Relaxed structures: AgAl3

In AgAl3, one Al atom in 27 (next to 4 Ag and 8 Al) was replaced by Ge or Pb. All runs used one cell of 36 atoms, in which the atoms and the lattice relaxed.

AgAl3 (C2/m), relaxed in PBE (VASP):
{"group": "C2/m", "cell": {"a": 9.676, "b": 2.855, "c": 4.968, "beta": 100.24}, "sites": [["Ag", "2b", 0, 0.5, 0], ["Al", "2c", 0, 0, 0.5], ["Al", "4i", 0.2478, 0, 0.2521]]}

Ge substituting for Al (next to 4 Ag and 8 Al) in AgAl3 (C2/m), 1 in 27, relaxed in PBE (VASP):
{"group": "C2/m", "cell": {"a": 14.943, "b": 8.678, "c": 9.996, "beta": 110.0}, "sites": [["Ag", "2c", 0, 0, 0.5], ["Ag", "4h", 0, 0.333, 0.5], ["Ag", "4i", 0.1661, 0.5, 0.167], ["Ag", "8j", 0.1727, 0.1684, 0.1704], ["Al", "4g", 0, 0.3327, 0], ["Al", "4i", 0.0004, 0.5, 0.7504], ["Al", "4i", 0.1643, 0.5, 0.666], ["Al", "4i", 0.1664, 0, 0.9169], ["Al", "4i", 0.1686, 0, 0.415], ["Al", "8j", 0.0007, 0.1675, 0.7496], ["Al", "8j", 0.1636, 0.3328, 0.9176], ["Al", "8j", 0.1652, 0.1656, 0.6655], ["Al", "8j", 0.1682, 0.3335, 0.4163], ["Ge", "2a", 0, 0, 0]]}

Pb substituting for Al (next to 4 Ag and 8 Al) in AgAl3 (C2/m), 1 in 27, relaxed in PBE (VASP):
{"group": "C2/m", "cell": {"a": 15.14, "b": 8.703, "c": 10.098, "beta": 110.4}, "sites": [["Ag", "2b", 0, 0.5, 0], ["Ag", "4g", 0, 0.1652, 0], ["Ag", "4i", 0.1638, 0, 0.6687], ["Ag", "8j", 0.1797, 0.3292, 0.6737], ["Al", "4h", 0, 0.1588, 0.5], ["Al", "4i", 0.0011, 0, 0.2486], ["Al", "4i", 0.1636, 0, 0.1633], ["Al", "4i", 0.168, 0.5, 0.911], ["Al", "4i", 0.1734, 0.5, 0.4108], ["Al", "8j", 0.0021, 0.3282, 0.24], ["Al", "8j", 0.1627, 0.1685, 0.4174], ["Al", "8j", 0.1652, 0.3353, 0.1598], ["Al", "8j", 0.1686, 0.1661, 0.9156], ["Pb", "2d", 0, 0.5, 0.5]]}
